Computed properties of Ga3As3N8 (Pm)

Ga3As3N8 was built from B3V3N8 (Pm; itself made from Si3N4 by substitution) by replacing V by As, then replacing B by Ga.

The geometry is from PBE (VASP, 520 eV cutoff) under symmetry constraints. Values from the machine-learned potential PET-OMat-S follow a separate relaxation.

Computing times, on virtual CPUs of a shared server
Method | k-points | One run
PBE (VASP) | 5×12×5 | 4 min on 4 CPUs
PET-OMat-S | n/a | under 1 s on 1 CPU
One run is the wall time to compute the 14-atom cell from scratch, at fixed geometry with those k-points, plus any analysis of its bands, orbitals and charges, which differs between methods.

An atom moved by 1.0 Å as the cell relaxed, so its bonds may not be those that it was built with.

The crystal is monoclinic (Pm). Its primitive cell in extended XYZ format, in Å:
14
Lattice="8.5854 0 0.1121 0 3.1033 0 -4.1888 0 6.7916" pbc="T T T"
Ga 2.566 1.552 1.966
Ga -0.369 0 2.435
Ga 5.832 1.552 1.114
N -0.084 0 4.464
N 4.405 1.552 2.428
N 5.347 0 4.922
N -1.493 1.552 6.77
N 2.815 1.552 4.906
N 1.659 0 2.65
N -1.064 1.552 1.745
N 1.171 0 6.721
As -0.622 0 6.175
As 4.674 1.552 4.185
As 1.751 0 4.636

Ga has 4 N at 1.83 to 2.05 Å.

Property | Method and value
Formation energy (eV/atom) | PBE gives 0.326, PET-OMat-S gives 0.271
Volume per atom (Å³) | PBE gives 13.03, PET-OMat-S gives 12.87
Bulk modulus (GPa) | PET-OMat-S gives 90

It has no band gap in PBE.

At 0 K, PET-OMat-S finds no imaginary vibration in a supercell of 56 atoms. In PBE it is unstable against its elements.